Computed properties of ZnMg2S2Se (C2)

ZnMg2S2Se was modelled from CdHg2S2Se (C2; itself made from HgS by substitution) by replacing Cd by Zn, then replacing Hg by Mg.

Structure relaxed by PBEsol in the program VASP. Relaxed separately: the machine-learned potential PET-OMAD-S and r2SCAN (VASP).

Computing times, on virtual CPUs of a shared Intel Xeon server
Method | k-points | One run
PBEsol (VASP) | 7×7×3 | 41 s on 1 CPU
r2SCAN (VASP) | 7×7×3 | 3.4 min on 1 CPU
PET-OMAD-S | n/a | under 1 s on 1 CPU
One run is the wall time to compute the 6-atom cell from scratch, at fixed geometry with those k-points, plus any analysis of its bands, orbitals and charges, which differs between methods.

The formation energy's elemental references include the S8 molecule.

The crystal is monoclinic (C2). Its primitive cell in fractional coordinates:
a, b, c = 3.701, 3.701, 9.09 Å; α, β, γ = 94.44°, 94.44°, 63.57°
S 0.4551 0.0013 0.3362
S 0.9987 0.5449 0.6638
Se 0.6858 0.3142 0
Zn 0.4763 0.5237 0.5
Mg 0.3305 0.9464 0.8241
Mg 0.0536 0.6695 0.1759

Mg has 3 S at 2.52 to 2.72 and 3 Se at 2.66 to 2.73 Å; Zn has 4 S at 2.37 Å.

Property | Method and value
Band gap (eV) | PBEsol gives 1.53, r2SCAN gives 2.08
Formation energy (eV/atom) | PBEsol gives −1.098, PET-OMAD-S gives −1.106, r2SCAN gives −1.276
Volume per atom (Å³) | PBEsol gives 18.51, PET-OMAD-S gives 18.51, r2SCAN gives 18.75
Mean static permittivity | PBEsol gives 16.2
Bulk modulus (GPa) | PBEsol gives 72, PET-OMAD-S gives 69
Harmonic-mean electron mass (m_e) | PBEsol gives 0.360, r2SCAN gives 0.379
Harmonic-mean hole mass (m_e) | PBEsol gives 0.43, r2SCAN gives 0.50
Mean electronic permittivity | PBEsol gives 6.63

In PBEsol the gap is indirect; the valence edge is mainly Se p; the conduction edge is mainly Zn s and Mg s. The hybrid HSE06 in the program VASP has no result, as its relaxation didn't settle in 14 steps.

At 0 K, PBEsol finds no imaginary vibration at the zone centre.